Relaxed structures: Ca2Mg2Au4AlGa

Biaxial strain was applied to Ca2Mg2Au4AlGa in the (010) plane. Positive strain is tensile. Indices refer to the conventional cell of the ordered crystal (C222). On the tetragonal axes of the simpler crystal in which Ga and Al aren't told apart, (010) is of the type {001}. The atoms and the rest of the lattice relaxed, so that the only stress is the imposed one.

Ca2Mg2Au4AlGa (C222), -1.5% biaxial strain in the (010) plane, relaxed in r2SCAN:
{"group": "C222", "cell": {"a": 5.834, "b": 12.248, "c": 5.832}, "sites": [["Al", "2b", 0, 0.5, 0], ["Au", "8l", 0.2431, 0.3628, 0.2438], ["Ca", "4k", 0.25, 0.25, 0.7482], ["Ga", "2d", 0, 0, 0.5], ["Mg", "2a", 0, 0, 0], ["Mg", "2c", 0, 0.5, 0.5]]}

Ca2Mg2Au4AlGa (C222), -1.5% biaxial strain in the (010) plane, relaxed in PBEsol:
{"group": "C222", "cell": {"a": 5.782, "b": 12.254, "c": 5.78}, "sites": [["Al", "2b", 0, 0.5, 0], ["Au", "8l", 0.2434, 0.3616, 0.2439], ["Ca", "4k", 0.25, 0.25, 0.748], ["Ga", "2d", 0, 0, 0.5], ["Mg", "2a", 0, 0, 0], ["Mg", "2c", 0, 0.5, 0.5]]}

Ca2Mg2Au4AlGa (C222), -3% biaxial strain in the (010) plane, relaxed in r2SCAN:
{"group": "C222", "cell": {"a": 5.745, "b": 12.429, "c": 5.744}, "sites": [["Al", "2b", 0, 0.5, 0], ["Au", "8l", 0.243, 0.3616, 0.2435], ["Ca", "4k", 0.25, 0.25, 0.7477], ["Ga", "2d", 0, 0, 0.5], ["Mg", "2a", 0, 0, 0], ["Mg", "2c", 0, 0.5, 0.5]]}

Ca2Mg2Au4AlGa (C222), -3% biaxial strain in the (010) plane, relaxed in PBEsol:
{"group": "C222", "cell": {"a": 5.694, "b": 12.435, "c": 5.692}, "sites": [["Al", "2b", 0, 0.5, 0], ["Au", "8l", 0.2434, 0.3604, 0.2436], ["Ca", "4k", 0.25, 0.25, 0.7475], ["Ga", "2d", 0, 0, 0.5], ["Mg", "2a", 0, 0, 0], ["Mg", "2c", 0, 0.5, 0.5]]}

Ca2Mg2Au4AlGa (C222), -4.5% biaxial strain in the (010) plane, relaxed in r2SCAN:
{"group": "C222", "cell": {"a": 5.656, "b": 12.616, "c": 5.655}, "sites": [["Al", "2b", 0, 0.5, 0], ["Au", "8l", 0.2431, 0.3605, 0.2432], ["Ca", "4k", 0.25, 0.25, 0.7474], ["Ga", "2d", 0, 0, 0.5], ["Mg", "2a", 0, 0, 0], ["Mg", "2c", 0, 0.5, 0.5]]}

Ca2Mg2Au4AlGa (C222), -4.5% biaxial strain in the (010) plane, relaxed in PBEsol:
{"group": "C222", "cell": {"a": 5.606, "b": 12.624, "c": 5.604}, "sites": [["Al", "2b", 0, 0.5, 0], ["Au", "8l", 0.2435, 0.3593, 0.2431], ["Ca", "4k", 0.25, 0.25, 0.747], ["Ga", "2d", 0, 0, 0.5], ["Mg", "2a", 0, 0, 0], ["Mg", "2c", 0, 0.5, 0.5]]}

Ca2Mg2Au4AlGa (C222), -4.5% biaxial strain in the (010) plane, relaxed in HSE06:
{"group": "C222", "cell": {"a": 5.673, "b": 12.733, "c": 5.672}, "sites": [["Al", "2b", 0, 0.5, 0], ["Au", "8l", 0.2428, 0.3601, 0.2425], ["Ca", "4k", 0.25, 0.25, 0.7466], ["Ga", "2d", 0, 0, 0.5], ["Mg", "2a", 0, 0, 0], ["Mg", "2c", 0, 0.5, 0.5]]}

Ca2Mg2Au4AlGa (C222), -4.5% biaxial strain in the (010) plane, other dimensions held, relaxed in r2SCAN:
{"group": "C222", "cell": {"a": 5.656, "b": 12.055, "c": 5.655}, "sites": [["Al", "2b", 0, 0.5, 0], ["Au", "8l", 0.2442, 0.3618, 0.2447], ["Ca", "4k", 0.25, 0.25, 0.7478], ["Ga", "2d", 0, 0, 0.5], ["Mg", "2a", 0, 0, 0], ["Mg", "2c", 0, 0.5, 0.5]]}

Ca2Mg2Au4AlGa (C222), -4.5% biaxial strain in the (010) plane, other dimensions held, relaxed in PBEsol:
{"group": "C222", "cell": {"a": 5.606, "b": 12.074, "c": 5.604}, "sites": [["Al", "2b", 0, 0.5, 0], ["Au", "8l", 0.2446, 0.3607, 0.2449], ["Ca", "4k", 0.25, 0.25, 0.7477], ["Ga", "2d", 0, 0, 0.5], ["Mg", "2a", 0, 0, 0], ["Mg", "2c", 0, 0.5, 0.5]]}
